Relaxed structures: Y4Ge2N

In Y4Ge2N, one Ge atom in 10 was replaced by Si, As or Sn. All runs used one cell of 35 atoms, in which the atoms and the lattice relaxed.

Si substituting for Ge in Y4Ge2N (I4/mmm), 1 in 10, relaxed in r2SCAN:
{"group": "I4", "cell": {"a": 10.229, "c": 15.264}, "sites": [["Ge", "2a", 0, 0, 0.2387], ["Ge", "8c", 0.0979, 0.3002, 0.7378], ["Ge", "8c", 0.1038, 0.2995, 0.4618], ["N", "2a", 0, 0, 0.5948], ["N", "8c", 0.0998, 0.3003, 0.1015], ["Si", "2a", 0, 0, 0.9634], ["Y", "2a", 0, 0, 0.4292], ["Y", "2a", 0, 0, 0.7698], ["Y", "4b", 0, 0.5, 0.0931], ["Y", "8c", 0.0985, 0.3104, 0.2702], ["Y", "8c", 0.0994, 0.2872, 0.9302], ["Y", "8c", 0.0999, 0.7999, 0.5982], ["Y", "8c", 0.1001, 0.8003, 0.1048]]}

Si substituting for Ge in Y4Ge2N (I4/mmm), 1 in 10, relaxed in PBEsol:
{"group": "I4", "cell": {"a": 10.141, "c": 15.09}, "sites": [["Ge", "2a", 0, 0, 0.2383], ["Ge", "8c", 0.0991, 0.3, 0.738], ["Ge", "8c", 0.101, 0.3001, 0.4618], ["N", "2a", 0, 0, 0.5971], ["N", "8c", 0.1001, 0.3001, 0.101], ["Si", "2a", 0, 0, 0.9632], ["Y", "2a", 0, 0, 0.4312], ["Y", "2a", 0, 0, 0.7694], ["Y", "4b", 0, 0.5, 0.0977], ["Y", "8c", 0.099, 0.3028, 0.2686], ["Y", "8c", 0.0997, 0.8005, 0.1009], ["Y", "8c", 0.0999, 0.2952, 0.9312], ["Y", "8c", 0.1001, 0.8001, 0.5997]]}

As substituting for Ge in Y4Ge2N (I4/mmm), 1 in 10, relaxed in r2SCAN:
{"group": "I4", "cell": {"a": 10.235, "c": 15.236}, "sites": [["As", "2a", 0, 0, 0.9619], ["Ge", "2a", 0, 0, 0.2353], ["Ge", "8c", 0.0997, 0.302, 0.4622], ["Ge", "8c", 0.1039, 0.2957, 0.7384], ["N", "2a", 0, 0, 0.5938], ["N", "8c", 0.0994, 0.3004, 0.0987], ["Y", "2a", 0, 0, 0.4314], ["Y", "2a", 0, 0, 0.7729], ["Y", "4b", 0, 0.5, 0.1102], ["Y", "8c", 0.0995, 0.8001, 0.6029], ["Y", "8c", 0.1007, 0.3199, 0.93], ["Y", "8c", 0.101, 0.7989, 0.0938], ["Y", "8c", 0.1021, 0.2867, 0.2702]]}

As substituting for Ge in Y4Ge2N (I4/mmm), 1 in 10, relaxed in PBEsol:
{"group": "I4", "cell": {"a": 10.147, "c": 15.061}, "sites": [["As", "2a", 0, 0, 0.7613], ["Ge", "2a", 0, 0, 0.0358], ["Ge", "8c", 0.0992, 0.3016, 0.2622], ["Ge", "8c", 0.1033, 0.2971, 0.5384], ["N", "2a", 0, 0, 0.3953], ["N", "8c", 0.0996, 0.3003, 0.8989], ["Y", "2a", 0, 0, 0.2321], ["Y", "2a", 0, 0, 0.5707], ["Y", "4b", 0, 0.5, 0.4077], ["Y", "8c", 0.0997, 0.8001, 0.4023], ["Y", "8c", 0.1003, 0.3144, 0.7313], ["Y", "8c", 0.1005, 0.7996, 0.8953], ["Y", "8c", 0.1013, 0.2907, 0.069]]}

Sn substituting for Ge in Y4Ge2N (I4/mmm), 1 in 10, relaxed in r2SCAN:
{"group": "I4", "cell": {"a": 10.252, "c": 15.356}, "sites": [["Ge", "2a", 0, 0, 0.2382], ["Ge", "8c", 0.0995, 0.2987, 0.7381], ["Ge", "8c", 0.0998, 0.3008, 0.462], ["N", "2a", 0, 0, 0.5992], ["N", "8c", 0.1001, 0.3003, 0.102], ["Sn", "2a", 0, 0, 0.9581], ["Y", "2a", 0, 0, 0.4295], ["Y", "2a", 0, 0, 0.7619], ["Y", "4b", 0, 0.5, 0.102], ["Y", "8c", 0.0993, 0.7993, 0.598], ["Y", "8c", 0.0996, 0.3058, 0.9301], ["Y", "8c", 0.101, 0.7979, 0.1023], ["Y", "8c", 0.1033, 0.3006, 0.2697]]}

Sn substituting for Ge in Y4Ge2N (I4/mmm), 1 in 10, relaxed in PBEsol:
{"group": "I4", "cell": {"a": 10.167, "c": 15.172}, "sites": [["Ge", "2a", 0, 0, 0.2381], ["Ge", "8c", 0.0992, 0.2985, 0.7381], ["Ge", "8c", 0.1002, 0.3008, 0.4621], ["N", "2a", 0, 0, 0.5984], ["N", "8c", 0.1001, 0.3002, 0.1012], ["Sn", "2a", 0, 0, 0.9581], ["Y", "2a", 0, 0, 0.4307], ["Y", "2a", 0, 0, 0.761], ["Y", "4b", 0, 0.5, 0.1015], ["Y", "8c", 0.0994, 0.7994, 0.598], ["Y", "8c", 0.1, 0.3051, 0.9317], ["Y", "8c", 0.1011, 0.7979, 0.1027], ["Y", "8c", 0.103, 0.3014, 0.2689]]}
